Trigonal ReRu4Ir3 from first principles

This crystal was derived from MoRu4Ir3 (P3m1; itself made from Ru by substitution) by replacing Mo by Re.

Structure relaxed by PBEsol in the program GPAW. Relaxed separately: the machine-learned potential MACE-MPA-0 and optB88-vdW (VASP).

Computing times, on virtual CPUs of a shared server
Method | k-points | One run
PBEsol (GPAW) | 16×16×2 | 2.6 min on 6 CPUs
optB88-vdW (VASP) | 16×16×2 | not given
rSCAN (VASP) | 16×16×2 | not given
MACE-MPA-0 | n/a | under 1 s on 1 CPU
One run is the wall time to compute the 8-atom cell from scratch, at fixed geometry with those k-points, plus any analysis of its bands, orbitals and charges, which differs between methods.

The density of states is a broadened average over interpolated bands, and can be 20% or more from the value at the Fermi level itself.

The crystal is trigonal (P3m1). Its primitive cell in extended XYZ format, in Å:
8
Lattice="2.7102 0 0 -1.3551 2.3471 0 0 0 17.2661" pbc="T T T"
Re 0 0 11.88
Ru 1.355 0.782 1.116
Ru 0 0 3.183
Ru 1.355 0.782 9.752
Ru 1.355 0.782 14.015
Ir 1.355 0.782 5.332
Ir 0 0 7.576
Ir 0 0 16.21

At 0 K, MACE-MPA-0 finds no imaginary vibration at the zone centre.

Method | Formation energy (eV/atom) | Volume per atom (Å³) | Bulk modulus (GPa) | Density of states at E_F (states/eV per atom)
PBEsol | −0.056 | 13.73 | n/a | 0.75
MACE-MPA-0 | −0.035 | 14.21 | 365 | n/a
optB88-vdW | −0.056 | 14.28 | n/a | 0.82

It has no band gap in PBEsol, and the states at the Fermi level are mainly Ru d and Ir d.